Relaxed structures: MoReS2Se2

In MoReS2Se2, every Mo atom was replaced by Sn, W or Pt. Each began in the structure of MoReS2Se2, and the atoms and the lattice relaxed within its symmetry.

MoReS2Se2 (P3m1), unstable to distortion according to a learned potential, relaxed in PBE+D3(BJ) (VASP):
{"group": "P3m1", "cell": {"a": 3.184, "c": 12.391}, "sites": [["Mo", "1a", 0, 0, 0.7559], ["Re", "1b", "1/3", "2/3", 0.2575], ["S", "1a", 0, 0, 0.3779], ["S", "1b", "1/3", "2/3", 0.8803], ["Se", "1a", 0, 0, 0.1119], ["Se", "1b", "1/3", "2/3", 0.6165]]}

SnReS2Se2 (P3m1), unstable to distortion according to a learned potential, relaxed in PBE+D3(BJ) (VASP):
{"group": "P3m1", "cell": {"a": 3.49, "c": 11.88}, "sites": [["Re", "1b", "1/3", "2/3", 0.2545], ["S", "1a", 0, 0, 0.3686], ["S", "1b", "1/3", "2/3", 0.8929], ["Se", "1a", 0, 0, 0.1232], ["Se", "1b", "1/3", "2/3", 0.6054], ["Sn", "1a", 0, 0, 0.7553]]}

PtReS2Se2 (P3m1), unstable to distortion according to a learned potential, relaxed in PBE+D3(BJ) (VASP):
{"group": "P3m1", "cell": {"a": 3.295, "c": 11.847}, "sites": [["Pt", "1a", 0, 0, 0.7682], ["Re", "1b", "1/3", "2/3", 0.2495], ["S", "1a", 0, 0, 0.3708], ["S", "1b", "1/3", "2/3", 0.8892], ["Se", "1a", 0, 0, 0.1049], ["Se", "1b", "1/3", "2/3", 0.6174]]}
